Crystal record: Mg2IrO4 (P2/m)

Mg2IrO4 was built from Ca2IrO4 (Cmmm) by replacing Ca by Mn, then rearranging the Mn and Ir atoms into a pattern of space group P2/m, then replacing Mn by Mg.

Structure relaxed by r2SCAN in our DFT code. Also run on that structure: SCAN+rVV10 (VASP). Relaxed separately: PBEsol (our DFT code) and the machine-learned potential SevenNet-0.

Computing times, on virtual CPUs of a shared AMD EPYC server
Method | k-points | One run
r2SCAN (our DFT code) | 8×12×8 | 2.3 min on 1 CPU
PBEsol (our DFT code) | 8×12×8 | 88 s on 1 CPU
r2SCAN (our DFT code, second run) | 8×12×8 | 73 s on 1 CPU
SCAN+rVV10 (VASP) | 8×12×8 | not given
HSE06 (our DFT code) | 7×10×7 | 62 s on 6 CPUs
SevenNet-0 | n/a | under 1 s on 1 CPU
One run is the wall time to compute the 7-atom cell from scratch, at fixed geometry with those k-points, plus any analysis of its bands, orbitals and charges, which differs between methods.

r2SCAN tends to overstate a metal's moments. r2SCAN often misses the gap of magnetic compounds like this one. SCAN+rVV10 is the meta-GGA SCAN with nonlocal correlation for dispersion forces. The density of states is a broadened average over interpolated bands, and can be 20% or more from the value at the Fermi level itself. The spins were started parallel, and another order may lie lower.

The crystal is monoclinic (P2/m). Its primitive cell in fractional coordinates:
a, b, c = 4.918, 3.112, 5.034 Å; α, β, γ = 90°, 106.59°, 90°
O 0.7207 0 0.7196
O 0.2793 0 0.2804
O 0.7719 0.5 0.2699
O 0.2281 0.5 0.7301
Mg 0.5 0 0
Mg 0.5 0.5 0.5
Ir 0 0 0.5

At 0 K, PBEsol finds no imaginary vibration at the zone centre.

Formation energy (eV/atom): r2SCAN gives −1.818
Spin moment per atom (μB): r2SCAN gives 0.14, PBEsol gives 0.03, SCAN+rVV10 gives 0.14
Volume per atom (Å³): r2SCAN gives 10.55, SevenNet-0 gives 10.96
Bulk modulus (GPa): r2SCAN gives 145, SevenNet-0 gives 122
Density of states at E_F (states/eV per atom): r2SCAN gives 0.34, PBEsol gives 0.59, SCAN+rVV10 gives 0.20
Shear modulus (GPa): r2SCAN gives 73, SevenNet-0 gives 60
Debye temperature from elasticity (K): r2SCAN gives 494, SevenNet-0 gives 451

It has no band gap in r2SCAN, and the states at the Fermi level are mainly Ir d and O p.